Relaxed structures: In2AlGaS6

In In2AlGaS6, one In atom in 6 (site 1 of 2) was replaced by Cd, Sn or Pb. All runs used one cell of 30 atoms, in which the atoms and the lattice relaxed.

Cd substituting for In (site 1 of 2) in In2AlGaS6 (R3), 1 in 6, spin-polarized, relaxed in PBEsol (GPAW):
30
Lattice="-6.3232 0 0 -3.1616 5.4761 0 0 0 -16.9498" pbc="T T T"
Ga -6.323 3.651 -16.623
S -2.342 0.141 -15.491
S -5.03 1.957 -15.491
S -2.113 3.377 -15.491
In 0 0 -14.523
Al -3.162 1.825 -13.861
S -4.413 0.173 -12.681
S -1.105 1.568 -12.681
S -3.967 3.735 -12.681
In -6.323 3.651 -11.752
Ga 0 0 -10.965
S -5.504 1.961 -9.841
S -8.196 3.786 -9.841
S -5.27 5.205 -9.841
In -3.162 1.825 -8.841
Al -6.323 3.651 -8.193
S -3.932 0.081 -7.014
S -1.266 2.031 -7.014
S -4.287 3.364 -7.014
Cd 0 0 -6.188
Ga -3.162 1.825 -5.318
S -1.872 0.137 -4.171
S -5.269 1.553 -4.171
S -2.344 3.786 -4.171
In -6.323 3.651 -3.226
Al 0 0 -2.587
S -7.121 1.905 -1.367
S -4.412 3.833 -1.367
S -7.436 5.215 -1.367
In -3.162 1.825 -0.474

Sn substituting for In (site 1 of 2) in In2AlGaS6 (R3), 1 in 6, spin-polarized, relaxed in PBEsol (GPAW):
30
Lattice="-6.3485 0 0 -3.1742 5.498 0 0 0 -16.9658" pbc="T T T"
Ga -6.348 3.665 -16.615
S -2.347 0.145 -15.51
S -5.049 1.96 -15.51
S -2.126 3.393 -15.51
In 0 0 -14.538
Al -3.174 1.833 -13.875
S -4.428 0.169 -12.702
S -1.107 1.579 -12.702
S -3.988 3.75 -12.702
In -6.348 3.665 -11.774
Ga 0 0 -11.004
S -5.526 1.964 -9.856
S -8.233 3.803 -9.856
S -5.287 5.228 -9.856
In -3.174 1.833 -8.887
Al -6.348 3.665 -8.247
S -3.896 0.075 -7.026
S -1.291 2.086 -7.026
S -4.335 3.337 -7.026
Sn 0 0 -6.112
Ga -3.174 1.833 -5.311
S -1.884 0.138 -4.17
S -5.287 1.562 -4.17
S -2.352 3.798 -4.17
In -6.348 3.665 -3.206
Al 0 0 -2.54
S -7.156 1.92 -1.375
S -4.433 3.839 -1.375
S -7.457 5.237 -1.375
In -3.174 1.833 -0.464

Pb substituting for In (site 1 of 2) in In2AlGaS6 (R3), 1 in 6, spin-polarized, relaxed in PBEsol (GPAW):
30
Lattice="-6.3653 0 0 -3.1827 5.5125 0 0 0 -16.9812" pbc="T T T"
Ga -6.365 3.675 -16.628
S -2.355 0.146 -15.518
S -5.061 1.967 -15.518
S -2.131 3.4 -15.518
In 0 0 -14.565
Al -3.183 1.838 -13.891
S -4.44 0.166 -12.721
S -1.107 1.584 -12.721
S -4.001 3.762 -12.721
In -6.365 3.675 -11.793
Ga 0 0 -11.039
S -5.543 1.959 -9.88
S -8.262 3.82 -9.88
S -5.291 5.245 -9.88
In -3.183 1.838 -8.894
Al -6.365 3.675 -8.285
S -3.788 0.074 -7.03
S -1.352 2.195 -7.03
S -4.408 3.244 -7.03
Pb 0 0 -6.27
Ga -3.183 1.838 -5.203
S -1.887 0.127 -4.147
S -5.312 1.571 -4.147
S -2.349 3.814 -4.147
In -6.365 3.675 -3.184
Al 0 0 -2.543
S -7.173 1.92 -1.356
S -4.441 3.853 -1.356
S -7.482 5.252 -1.356
In -3.183 1.838 -0.463
